Trigonal YTiZr2 from first principles

This crystal was modelled from YHfZr2 (P3m1; itself made from HfZr by substitution) by replacing Hf by Ti.

How was it computed?
We optimised the atoms and lattice with plane-wave PBE, keeping the symmetry. We then ran r2SCAN on the result. For comparison we relaxed it with the machine-learned potential MACE-MPA-0.

Computing times, on virtual CPUs of a shared Intel Xeon (Granite Rapids) server
Method | k-points | One run
PBE | 10×10×1 | 94 s on 1 CPU
r2SCAN | 10×10×1 | 58 s on 1 CPU
MACE-MPA-0 | n/a | under 1 s on 1 CPU
One run is the wall time to compute the 12-atom cell from scratch, at fixed geometry with those k-points, plus any analysis of its bands, orbitals and charges, which differs between methods.

The density of states is a broadened average over interpolated bands, and can be 20% or more from the value at the Fermi level itself.

Where are the atoms?
data_YTiZr2
_symmetry_space_group_name_H-M 'P3m1'
_symmetry_Int_Tables_number 156
_cell_length_a 3.256
_cell_length_b 3.256
_cell_length_c 30.995
_cell_angle_alpha 90
_cell_angle_beta 90
_cell_angle_gamma 120
loop_
_atom_site_label
_atom_site_fract_x
_atom_site_fract_y
_atom_site_fract_z
Y1 0.3333 0.6667 0.5881
Y2 0.3333 0.6667 0.2534
Y3 0.3333 0.6667 0.0751
Zr1 0 0 0.9824
Zr2 0 0 0.831
Zr3 0 0 0.6795
Zr4 0 0 0.4968
Zr5 0 0 0.3462
Zr6 0 0 0.1642
Ti1 0.3333 0.6667 0.9078
Ti2 0.3333 0.6667 0.7543
Ti3 0.3333 0.6667 0.4213

What is known of its stability?
At 0 K, MACE-MPA-0 finds it unstable, with imaginary vibration in a supercell of 48 atoms (down to 34i cm⁻¹). In PBE it is unstable against its elements.

What does the calculation predict?
Property | PBE | MACE-MPA-0 | r2SCAN
Formation energy (eV/atom) | 0.131 | 0.133 | n/a
Volume per atom (Å³) | 23.71 | 23.60 | n/a
Bulk modulus (GPa) | n/a | 69 | n/a
Density of states within 0.4 eV of E_F (states/eV per atom) | 1.33 | n/a | 1.15

It has no band gap in PBE, and the states at the Fermi level are mainly Zr d and Ti d.